Relaxed structures: NaSrAs

One point defect at a time was put into NaSrAs: Na vacancy; As vacancy (next to 6 Na and 3 Sr); Sr vacancy. The perfect cell has 27 atoms. Its lattice was held, and the atoms relaxed.

A neutral Na vacancy in NaSrAs (P-62m), 27-atom cell, spin-polarized, relaxed in PBEsol (VASP):
26
Lattice="7.7743 0 4.556 -3.8872 6.7328 4.556 -3.8872 -6.7328 4.556" pbc="T T T"
As -0.045 0 2.324
As 0.057 -4.405 4.54
As 3.908 -2.225 4.547
As 3.908 2.225 4.547
As 0.057 4.405 4.54
As -3.901 -2.252 4.577
Na -0.97 -1.619 4.598
Na 1.885 0 4.576
Na -0.97 1.619 4.598
As -3.901 2.252 4.577
Sr -2.269 -4.019 6.772
Sr 1.642 -2.828 6.836
Sr 4.542 0 6.838
Sr 1.642 2.828 6.836
Sr -2.269 4.019 6.772
As 0.006 0 6.851
Sr -3.349 0 6.957
Na 3 -5.162 9.104
Na -0.933 -1.676 9.075
Na 1.886 0 9.105
Na -0.933 1.676 9.075
Na 3 5.162 9.104
Sr -3.319 0 11.271
As -0.048 0 11.329
Sr 1.634 -2.764 11.444
Sr 1.634 2.764 11.444

A neutral As vacancy (next to 6 Na and 3 Sr) in NaSrAs (P-62m), 27-atom cell, spin-polarized, relaxed in PBEsol (VASP):
{"group": "R3m", "cell": {"a": 13.466, "c": 13.668}, "sites": [["As", "3a", 0, 0, 0.4948], ["As", "3a", 0, 0, 0.8411], ["As", "18c", 0.0021, 0.3348, 0.3332], ["Na", "9b", 0.1576, 0.0788, 0.3189], ["Na", "9b", 0.1577, 0.0789, 0.67], ["Na", "9b", 0.1626, 0.0813, 0.0105], ["Sr", "9b", 0.0337, 0.5168, 0.831], ["Sr", "9b", 0.0548, 0.5274, 0.1654], ["Sr", "9b", 0.0578, 0.5289, 0.5036]]}

A neutral Sr vacancy in NaSrAs (P-62m), 27-atom cell, spin-polarized, relaxed in PBEsol (VASP):
26
Lattice="7.7743 0 4.556 -3.8872 6.7328 4.556 -3.8872 -6.7328 4.556" pbc="T T T"
As 0.043 -0.075 2.202
Na -1.032 1.788 4.325
As -3.742 -2.167 4.471
Na -0.87 -1.604 4.541
Na 1.824 -0.049 4.541
As 3.748 2.157 4.471
As -3.956 2.1 4.66
As 0.159 4.476 4.66
Sr -2.27 -3.897 6.802
Sr 1.701 -2.946 6.831
Sr 4.51 0.017 6.802
Sr -2.248 3.893 6.775
Sr -3.158 -0.088 6.875
As 0.054 -0.094 6.884
Sr 1.655 2.691 6.875
Na -5.935 -0.084 8.92
Na 3.04 5.098 8.92
Na -0.95 1.645 9.032
As -3.899 2.228 9.071
As 0.02 4.491 9.071
Na -0.772 -1.688 9.349
Na 1.848 -0.176 9.349
Na 2.78 -4.815 9.418
Sr -3.339 0.011 11.373
Sr 1.66 2.897 11.373
As -0.261 0.453 11.484
